Relaxed structures: YRu2GeP

In YRu2GeP, every Ru atom was replaced by Ni, Cu or Ir. Each began in the structure of YRu2GeP, and the atoms and the lattice relaxed within its symmetry.

YRu2GeP (I4mm), relaxed in AM05 (VASP):
{"group": "I4mm", "cell": {"a": 4.093, "c": 9.686}, "sites": [["Ge", "2a", 0, 0, 0.6224], ["P", "2a", 0, 0, 0.3668], ["Ru", "4b", 0, 0.5, 0.2587], ["Y", "2a", 0, 0, 0.9995]]}

YNi2GeP (I4mm), relaxed in AM05 (VASP):
{"group": "I4mm", "cell": {"a": 3.9, "c": 9.589}, "sites": [["Ge", "2a", 0, 0, 0.6232], ["Ni", "4b", 0, 0.5, 0.2575], ["P", "2a", 0, 0, 0.3707], ["Y", "2a", 0, 0, 0.9973]]}

YCu2GeP (I4mm), relaxed in AM05 (VASP):
{"group": "I4mm", "cell": {"a": 3.914, "c": 10.157}, "sites": [["Cu", "4b", 0, 0.5, 0.2552], ["Ge", "2a", 0, 0, 0.6173], ["P", "2a", 0, 0, 0.3814], ["Y", "2a", 0, 0, 0.9972]]}

YIr2GeP (I4mm), relaxed in AM05 (VASP):
{"group": "I4mm", "cell": {"a": 4.008, "c": 10.11}, "sites": [["Ge", "2a", 0, 0, 0.6127], ["Ir", "4b", 0, 0.5, 0.2582], ["P", "2a", 0, 0, 0.3789], ["Y", "2a", 0, 0, 0.9983]]}

YNi2GeP (I4mm), held on the lattice of YRu2GeP, relaxed in r2SCAN (our DFT code):
{"group": "I4mm", "cell": {"a": 4.125, "c": 9.728}, "sites": [["Ge", "2a", 0, 0, 0.6292], ["Ni", "4b", 0, 0.5, 0.2567], ["P", "2a", 0, 0, 0.3638], ["Y", "2a", 0, 0, 0.9997]]}

YNi2GeP (I4mm), held on the lattice of YRu2GeP, relaxed in PBEsol (our DFT code):
{"group": "I4mm", "cell": {"a": 4.098, "c": 9.677}, "sites": [["Ge", "2a", 0, 0, 0.628], ["Ni", "4b", 0, 0.5, 0.2573], ["P", "2a", 0, 0, 0.3643], ["Y", "2a", 0, 0, 0.9993]]}

YNi2GeP (I4mm), held on the lattice of YRu2GeP, relaxed in AM05 (VASP):
{"group": "I4mm", "cell": {"a": 4.093, "c": 9.685}, "sites": [["Ge", "2a", 0, 0, 0.6278], ["Ni", "4b", 0, 0.5, 0.2575], ["P", "2a", 0, 0, 0.3643], ["Y", "2a", 0, 0, 0.9991]]}
